Relaxed structures: SrCu2O2

The amount of N in SrCu2O2 was varied, by putting it in place of one O atom in cells of 20 and 10 atoms. In each cell the atoms and the lattice relaxed.

N substituting for O in SrCu2O2 (I41/amd), 12.5% N, spin-polarized, relaxed in r2SCAN (VASP):
20
Lattice="-2.7443 2.7263 -4.9324 2.7443 -2.7263 -4.9324 -5.491 -5.455 0" pbc="T T T"
Sr 0 0 -9.837
Sr -5.471 -2.729 -7.396
O -2.746 -2.727 -7.396
Sr -0.02 -2.726 -7.396
O 0 0 -7.377
Cu -4.104 -5.468 -6.165
Cu -1.387 0.013 -6.165
O -2.732 -5.455 -4.932
O -5.474 -2.727 -4.93
Sr -2.746 -2.727 -4.931
O -0.017 -2.728 -4.93
O -2.759 0 -4.932
Cu -5.483 -4.109 -3.7
Cu -0.006 -4.105 -3.715
Cu -5.485 -1.35 -3.715
Cu -0.008 -1.346 -3.7
O -2.746 -2.727 -2.472
N 0 0 -2.509
Cu -4.102 -2.74 -1.224
Cu -1.389 -2.715 -1.224

N substituting for O in SrCu2O2 (I41/amd), 12.5% N, spin-polarized, relaxed in PBEsol (VASP):
20
Lattice="-2.726 2.7 -4.9052 2.726 -2.7 -4.9052 -5.4483 -5.3962 0" pbc="T T T"
Sr 0 0 -9.782
Sr -5.441 -2.704 -7.355
O -2.724 -2.698 -7.352
Sr -0.007 -2.692 -7.355
O 0 0 -7.334
Cu -4.067 -5.417 -6.13
Cu -1.381 0.02 -6.13
O -2.697 -5.398 -4.906
O -5.425 -2.701 -4.908
Sr -2.724 -2.698 -4.912
O -0.023 -2.696 -4.908
O -2.751 0.002 -4.906
Cu -5.441 -4.072 -3.664
Cu -0.008 -4.049 -3.682
Cu -5.441 -1.347 -3.682
Cu -0.007 -1.324 -3.664
O -2.724 -2.698 -2.479
N 0 0 -2.454
Cu -4.083 -2.72 -1.251
Cu -1.366 -2.676 -1.251

N substituting for O in SrCu2O2 (I41/amd), 25% N, spin-polarized, relaxed in r2SCAN (VASP):
10
Lattice="5.5231 0 0 0 5.432 0 2.7615 2.716 4.9455" pbc="T T T"
O 2.762 5.432 0.019
Sr 5.523 5.432 0.03
Cu 2.762 1.386 1.248
Cu 2.762 4.046 1.248
N 2.762 2.716 2.459
Sr 5.523 2.716 2.483
O 5.523 5.432 2.487
Cu 4.12 5.432 3.676
Cu 6.926 5.432 3.676
O 2.762 5.432 4.927

N substituting for O in SrCu2O2 (I41/amd), 25% N, spin-polarized, relaxed in PBEsol (VASP):
10
Lattice="5.477 0 0 0 5.3543 0 2.7385 2.6772 4.9278" pbc="T T T"
O 2.738 5.354 0.02
Sr 5.477 5.354 0.03
Cu 2.738 1.366 1.269
Cu 2.738 3.989 1.269
N 2.738 2.677 2.491
Sr 5.477 2.677 2.482
O 5.477 5.354 2.464
Cu 4.064 5.354 3.624
Cu 6.89 5.354 3.624
O 2.738 5.354 4.902
